CaHfMn4 (P-6m2)

The starting structure is that of ErFe2 (P6_3/mmc), with Er replaced by equal parts of Ca and Hf and Fe replaced by Mn in one ordered arrangement.

How was it computed?
We optimised the atoms and lattice with plane-wave PBE in VASP, keeping the symmetry. For comparison we relaxed it with the machine-learned potential MACE-MPA-0.

Computing times, on virtual CPUs of a shared server
Method | k-points | One run
PBE (VASP) | 8×8×4 | 4.2 min on 16 CPUs
MACE-MPA-0 | n/a | under 1 s on 1 CPU
One run is the wall time to compute the 12-atom cell from scratch, at fixed geometry with those k-points, plus any analysis of its bands, orbitals and charges, which differs between methods.

The density of states is a broadened average over interpolated bands, and can be 20% or more from the value at the Fermi level itself. The formation energy's elemental references include antiferromagnetic fcc Mn. The spins were started parallel, and another order may lie lower.

Where are the atoms?
data_CaHfMn4
_symmetry_space_group_name_H-M 'P-6m2'
_symmetry_Int_Tables_number 187
_cell_length_a 4.953
_cell_length_b 4.953
_cell_length_c 8.34
_cell_angle_alpha 90
_cell_angle_beta 90
_cell_angle_gamma 120
loop_
_atom_site_label
_atom_site_fract_x
_atom_site_fract_y
_atom_site_fract_z
Ca1 0.3333 0.6667 0.3145
Mn1 0.6667 0.3333 0.2469
Mn2 0.0066 0.5033 0
Mn3 0.3227 0.1613 0.5
Hf1 0 0 0.1831

What does the calculation predict?
Method | Formation energy (eV/atom) | Spin moment per atom (μB) | Volume per atom (Å³) | Density of states within 0.4 eV of E_F (states/eV per atom)
PBE | 0.167 | 0.19 | 14.77 | 1.29
MACE-MPA-0 | 0.130 | n/a | 15.26 | n/a

It has no band gap in PBE, and the states at the Fermi level are mainly Mn d. Local-orbital PBEsol in the program CP2K disagrees on the spin moment per atom, giving 0.00 μB. LDA in the program GPAW has no result, as it didn't converge within the allowed steps.

What is known of its stability?
At 0 K, MACE-MPA-0 finds it unstable, with imaginary vibration at the zone centre (down to 78i cm⁻¹). In PBE it is unstable against its elements.